Orthorhombic Mg2AsN3 from first principles

Mg2AsN3 was derived from Ca2PN3 (Cmce) by replacing Ca by Mg, then replacing P by As.

How was it computed?
r2SCAN: meta-GGA DFT (VASP), gave the structure
HSE06: hybrid DFT (VASP), at the r2SCAN geometry
PBEsol: plane-wave DFT (VASP), relaxed for itself

Computing times, on virtual CPUs of a shared Intel Xeon server
Method | k-points | One run
r2SCAN (VASP) | 5×5×2 | 4.9 min on 2 CPUs
PBEsol (VASP) | 5×5×2 | 4.5 min on 1 CPU
SCAN+rVV10 (VASP) | 5×5×2 | 3.8 min on 4 CPUs
DSH (VASP) | 3×3×1 | 3.9 min on 6 CPUs
HSE06 (VASP) | 3×3×1 | 2.9 min on 6 CPUs
One run is the wall time to compute the 24-atom cell from scratch, at fixed geometry with those k-points, plus any analysis of its bands, orbitals and charges, which differs between methods. One run of DSH (VASP) leaves out the run for its permittivity.

A machine-learned potential finds that this structure, once disturbed, distorts and gains at least 211 meV per atom.

Where are the atoms?
data_Mg2AsN3
_symmetry_space_group_name_H-M 'Cmce'
_symmetry_Int_Tables_number 64
_cell_length_a 5.369
_cell_length_b 10.029
_cell_length_c 10.069
_cell_angle_alpha 90
_cell_angle_beta 90
_cell_angle_gamma 90
loop_
_atom_site_label
_atom_site_fract_x
_atom_site_fract_y
_atom_site_fract_z
N1 0.25 0.1798 0.25
N2 0 0.4297 0.1457
N3 0 0.1569 0.0116
As1 0 0.2554 0.1556
Mg1 0 0.473 0.3564
Mg2 0 0.1289 0.418

As has 4 N at 1.75 to 1.81 Å.

What does the calculation predict?
Property | r2SCAN | HSE06 | PBEsol
Band gap (eV) | 2.54 | 3.23 | 1.80
Formation energy (eV/atom) | −0.410 | n/a | −0.334
Volume per atom (Å³) | 11.30 | n/a | 11.36
Harmonic-mean electron mass (m_e) | 0.263 | n/a | 0.238
Harmonic-mean hole mass (m_e) | 0.99 | n/a | 0.96

In r2SCAN the gap is nearly direct; the valence edge is mainly N p; the conduction edge is mainly N s and Mg s.

What is known of its stability?
At 0 K, the machine-learned potential PET-OMat-S finds it unstable, with imaginary vibration at the zone centre (down to 189i cm⁻¹).